Relaxed structures: Hf2Ni

Films of Hf2Ni were cut with (100) or (101) faces. Each has the bulk's composition, and bare surfaces. The in-plane lattice was held at the bulk's, and all atoms relaxed.

The (100) surface of Hf2Ni (I4/mcm), 9.5 Å film, relaxed in r2SCAN:
18
Lattice="5.2311 0 0 0 6.3762 0 0 0 21.4272" pbc="T T F"
Hf 2.616 1.217 6.677
Hf 0 5.159 6.677
Ni 1.308 3.188 7.517
Ni 3.923 3.188 7.517
Hf 0 1.016 8.534
Hf 2.616 5.361 8.534
Hf 2.616 2.133 9.661
Hf 0 4.244 9.661
Ni 1.308 0 10.714
Ni 3.923 0 10.714
Hf 0 2.133 11.766
Hf 2.616 4.244 11.766
Hf 2.616 1.016 12.894
Hf 0 5.361 12.894
Ni 1.308 3.188 13.91
Ni 3.923 3.188 13.91
Hf 0 1.217 14.751
Hf 2.616 5.159 14.751

The (100) surface of Hf2Ni (I4/mcm), 9.5 Å film, relaxed in PBEsol:
18
Lattice="5.1395 0 0 0 6.349 0 0 0 21.4272" pbc="T T F"
Hf 2.57 1.164 6.733
Hf 0 5.185 6.733
Ni 1.285 3.174 7.511
Ni 3.855 3.174 7.511
Hf 0 1.033 8.585
Hf 2.57 5.316 8.585
Hf 2.57 2.147 9.679
Hf 0 4.202 9.679
Ni 1.285 0 10.714
Ni 3.855 0 10.714
Hf 0 2.147 11.749
Hf 2.57 4.202 11.749
Hf 2.57 1.033 12.842
Hf 0 5.316 12.842
Ni 1.285 3.174 13.916
Ni 3.855 3.174 13.916
Hf 0 1.164 14.694
Hf 2.57 5.185 14.694

The (101) surface of Hf2Ni (I4/mcm), 10.0 Å film, relaxed in r2SCAN:
15
Lattice="5.2123 -0.0127 0 -1.3001 5.0476 0 0 0 21.6805" pbc="T T F"
Hf 0.838 2.101 6.56
Ni 3.372 1.469 6.865
Hf 3.341 4.105 7.197
Hf 0.666 4.844 8.484
Ni 1.944 2.508 8.78
Hf 4.576 1.797 9.124
Hf 3.296 4.194 10.482
Ni 0.68 3.475 10.84
Hf 2.031 1.14 11.199
Hf 4.604 1.776 12.557
Ni -0.569 4.461 12.901
Hf 2.01 3.799 13.197
Hf 1.933 1.162 14.483
Ni 4.584 0.528 14.815
Hf -0.69 3.289 15.12

The (101) surface of Hf2Ni (I4/mcm), 10.0 Å film, relaxed in PBEsol:
15
Lattice="5.1728 0.0007 0 -1.2773 5.0127 0 0 0 21.6805" pbc="T T F"
Hf 0.789 2.126 6.604
Ni 3.315 1.494 6.899
Hf 3.303 4.125 7.241
Hf 0.643 4.825 8.505
Ni 1.924 2.508 8.806
Hf 4.533 1.796 9.156
Hf 3.28 4.182 10.484
Ni 0.687 3.459 10.84
Hf 2.024 1.138 11.197
Hf 4.575 1.763 12.525
Ni -0.54 4.422 12.874
Hf 2.022 3.754 13.176
Hf 1.964 1.146 14.439
Ni 4.584 0.508 14.781
Hf -0.629 3.229 15.077
